Relaxed structures: Mg2Zn3O5

A uniaxial stress strained Mg2Zn3O5 along [0001]. Positive strain is tensile. Indices refer to the conventional cell of the ordered crystal (R3m). On the cubic axes of the simpler crystal in which Mg and Zn aren't told apart, [0001] is of the type <111>. The atoms and the rest of the lattice relaxed, so that the only stress is the imposed one.

Mg2Zn3O5 (R3m), -1% uniaxial strain along [0001], relaxed in PBE (Quantum ESPRESSO):
{"group": "R3m", "cell": {"a": 3.277, "c": 39.395}, "sites": [["Mg", "3a", 0, 0, 0.1992], ["Mg", "3a", 0, 0, 0.3994], ["O", "3a", 0, 0, 0.0509], ["O", "3a", 0, 0, 0.2496], ["O", "3a", 0, 0, 0.4498], ["O", "3a", 0, 0, 0.6504], ["O", "3a", 0, 0, 0.8507], ["Zn", "3a", 0, 0, 0.0002], ["Zn", "3a", 0, 0, 0.5997], ["Zn", "3a", 0, 0, 0.8001]]}

Mg2Zn3O5 (R3m), -2% uniaxial strain along [0001], relaxed in PBE (Quantum ESPRESSO):
{"group": "R3m", "cell": {"a": 3.286, "c": 38.997}, "sites": [["Mg", "3a", 0, 0, 0.199], ["Mg", "3a", 0, 0, 0.3992], ["O", "3a", 0, 0, 0.0511], ["O", "3a", 0, 0, 0.2498], ["O", "3a", 0, 0, 0.45], ["O", "3a", 0, 0, 0.6505], ["O", "3a", 0, 0, 0.8509], ["Zn", "3a", 0, 0, 0], ["Zn", "3a", 0, 0, 0.5995], ["Zn", "3a", 0, 0, 0.7999]]}

Mg2Zn3O5 (R3m), -3% uniaxial strain along [0001], relaxed in PBE (Quantum ESPRESSO):
{"group": "R3m", "cell": {"a": 3.295, "c": 38.599}, "sites": [["Mg", "3a", 0, 0, 0.601], ["Mg", "3a", 0, 0, 0.8012], ["O", "3a", 0, 0, 0.1489], ["O", "3a", 0, 0, 0.3492], ["O", "3a", 0, 0, 0.5498], ["O", "3a", 0, 0, 0.75], ["O", "3a", 0, 0, 0.9487], ["Zn", "3a", 0, 0, 0.0002], ["Zn", "3a", 0, 0, 0.2003], ["Zn", "3a", 0, 0, 0.4007]]}

Mg2Zn3O5 (R3m), -3% uniaxial strain along [0001], other dimensions held, relaxed in PBE (Quantum ESPRESSO):
{"group": "R3m", "cell": {"a": 3.268, "c": 38.599}, "sites": [["Mg", "3a", 0, 0, 0.1989], ["Mg", "3a", 0, 0, 0.3991], ["O", "3a", 0, 0, 0.0512], ["O", "3a", 0, 0, 0.2499], ["O", "3a", 0, 0, 0.45], ["O", "3a", 0, 0, 0.6506], ["O", "3a", 0, 0, 0.851], ["Zn", "3a", 0, 0, 0.5994], ["Zn", "3a", 0, 0, 0.7998], ["Zn", "3a", 0, 0, 0.9999]]}
